Computed properties of W2Ru3Al3 (Amm2)

W2Ru3Al3 was built from W2Ru3Ir3 (Amm2; itself made from WRu3 by substitution) by replacing Ir by Al.

We optimised the atoms and lattice with plane-wave r2SCAN, keeping the symmetry. For comparison we relaxed it with the hybrid HSE06, PBEsol and the machine-learned potential PET-OMAD-S.

Computing times, on virtual CPUs of a shared AMD EPYC server
Method | k-points | One run
r2SCAN | 9×8×8 | 1.8 min on 1 CPU
PBEsol | 9×8×8 | 74 s on 1 CPU
r2SCAN+SOC | 9×8×8 | 1.8 min on 2 CPUs
HSE06 | 7×7×7 | 66 s on 6 CPUs
PET-OMAD-S | n/a | under 1 s on 1 CPU
PBEsol+DMFT (w2dynamics) | 8×8×8 | not given
One run is the wall time to compute the 8-atom cell from scratch, at fixed geometry with those k-points, plus any analysis of its bands, orbitals and charges, which differs between methods. DMFT's k-points and times are for primitive cells, which can have fewer atoms, and one run covers its bands and all the iterations of its loop.

HSE06 tends to make a metal's bands too wide and its moments too large, so a GGA is often nearer to measurement. The density of states is a broadened average over interpolated bands, and can be 20% or more from the value at the Fermi level itself.

data_W2Ru3Al3
_symmetry_space_group_name_H-M 'Amm2'
_symmetry_Int_Tables_number 38
_cell_length_a 4.489
_cell_length_b 5.65
_cell_length_c 9.057
_cell_angle_alpha 90
_cell_angle_beta 90
_cell_angle_gamma 90
loop_
_atom_site_label
_atom_site_fract_x
_atom_site_fract_y
_atom_site_fract_z
Ru1 0.5 0 0.8149
Ru2 0 0.2502 0.4254
W1 0 0 0.6622
W2 0.5 0 0.3395
Al1 0.5 0.2315 0.0799
Al2 0 0 0.1726

Volume per atom (Å³): r2SCAN gives 14.36, HSE06 gives 14.21, PBEsol gives 14.22, PET-OMAD-S gives 14.24
Bulk modulus (GPa): PBEsol gives 237, PET-OMAD-S gives 228
Density of states at E_F (states/eV per atom): r2SCAN gives 0.38, HSE06 gives 0.21, PBEsol gives 0.44
Shear modulus (GPa): PBEsol gives 94, PET-OMAD-S gives 89
Debye temperature from elasticity (K): PBEsol gives 402, PET-OMAD-S gives 392
Highest phonon at Γ (cm⁻¹): PBEsol gives 402, PET-OMAD-S gives 408

It has no band gap in r2SCAN, and the states at the Fermi level are mainly Ru d and W d. It has none in HSE06 either. Dynamical mean-field theory (PBEsol+DMFT in w2dynamics; U = 4.7 eV and J = 0.62 eV on Ru d) describes the paramagnet at 600 K. Such results depend on U and J. The paramagnet is a Fermi liquid. It has a mass enhancement of 1.1 and no large unscreened d moment.

At 0 K, r2SCAN finds no imaginary vibration in a supercell of 96 atoms.